KNaMn2O3 (P212121)

The starting structure is that of Na2Mn2O3 (P212121), with the Na on one of its sites replaced by K.

VASP relaxed the atoms and the lattice in PBE+U, with PBE PAW potentials (O, Na_pv, K_sv, Mn_pv), a 520 eV cutoff, Gaussian smearing of 0.05 eV, U = 3.9 eV on Mn d and 4×4×2 k-points along the computed cell's own vectors. r2SCAN was run once at that geometry, with no U, from the same starting spins. The spins are collinear and spin–orbit coupling is left out, so no moment has an orbital part. An atom's moment is the part within a sphere round it, so the atoms' moments needn't add up to the cell's. In a test, such moments on V to Ni lay typically 0.2 to 0.4 μB from measured ordered moments. In a test, a search of spin orders like the one below ended with antiparallel spins for three in four known antiferromagnets, and with parallel ones for seven in eight ferromagnets.

Computing times, on virtual CPUs of a shared Intel Xeon server
Method | k-points | Work | Runs | Total CPU time
PBE+U (VASP) | 4×4×2 | 1 cell of 28 atoms, relaxed | 8 | 6.5 h
r2SCAN (VASP) | 4×4×2 | 1 cell of 28 atoms, fixed geometry | 1 | 94 min
A total includes any relaxation, mostly from another method's geometry, and further runs for band edges, spin states, other properties or references, whose cells and meshes can differ.

The PBE+U formation energy is against the pure elements, each relaxed by the same method but with no U on Mn. It includes the fitted corrections of Wang et al. (2021) that the Materials Project uses: −0.687 eV for each O and −1.668 eV for each Mn. In a test on known compounds, such values lay typically 0.05 eV per atom from measured enthalpies, and over 0.18 in one case of ten. It doesn't show whether the crystal is stable against other compounds.

Property | Method and value
Net spin moment of the 28-atom cell | PBE+U gives 0.00 μB, r2SCAN gives 0.00 μB
Formation energy | PBE+U gives −1.772 eV/atom
Volume | PBE+U gives 15.42 Å³ per atom

In PBE+U the state given has antiparallel spins that cancel, and a gap at the computed k-points. Its spins started with sizes of 5 μB on Mn. The crystal was first relaxed from a start with parallel spins, and two other patterns of signs were then tried at that geometry. The lower lay 77 meV per atom of Mn below the first state, so it was relaxed in its turn and is the one given. The first had parallel spins, with a net moment of 40.00 μB for this cell. An order that wasn't tried may lie lower. The relaxation kept the symmetry of the atoms and their starting spins. Any distortions of under 0.02 Å were then averaged out.

The crystal is orthorhombic (P212121). Its 28-atom cell in POSCAR format:
KNaMn2O3
1.0
6.6016 0 0
0 6.5886 0
0 0 9.9282
O Na K Mn
12 4 4 8
Direct
0.9311 0.6171 0.8375
0.4311 0.8829 0.1625
0.5689 0.3829 0.3375
0.0689 0.1171 0.6625
0.4933 0.4581 0.6972
0.0067 0.5419 0.1972
0.9933 0.0419 0.3028
0.736 0.7639 0.5221
0.264 0.2639 0.9779
0.236 0.7361 0.4779
0.5067 0.9581 0.8028
0.764 0.2361 0.0221
0.2757 0.255 0.2247
0.2243 0.745 0.7247
0.7757 0.245 0.7753
0.7243 0.755 0.2753
0.9802 0.4356 0.5018
0.5198 0.5644 0.0018
0.0198 0.9356 0.9982
0.4802 0.0644 0.4982
0.492 0.5584 0.4966
0.508 0.0584 0.0034
0.008 0.4416 0.9966
0.992 0.9416 0.5034
0.1967 0.7726 0.2719
0.6967 0.7274 0.7281
0.3033 0.2274 0.7719
0.8033 0.2726 0.2281

Spin moments in μB, in the same order of atoms:
PBE+U: 0.00 0.00 0.00 0.00 −0.02 −0.02 −0.02 0.03 0.03 0.03 −0.02 0.03 0.00 0.00 0.00 0.00 0.00 0.00 0.00 0.00 4.49 4.49 4.49 4.49 −4.51 −4.51 −4.51 −4.51
r2SCAN: 0.00 0.00 0.00 0.00 −0.04 −0.04 −0.04 0.05 0.05 0.05 −0.04 0.05 0.00 0.00 0.00 0.00 0.00 0.00 0.00 0.00 4.34 4.34 4.34 4.34 −4.37 −4.37 −4.37 −4.37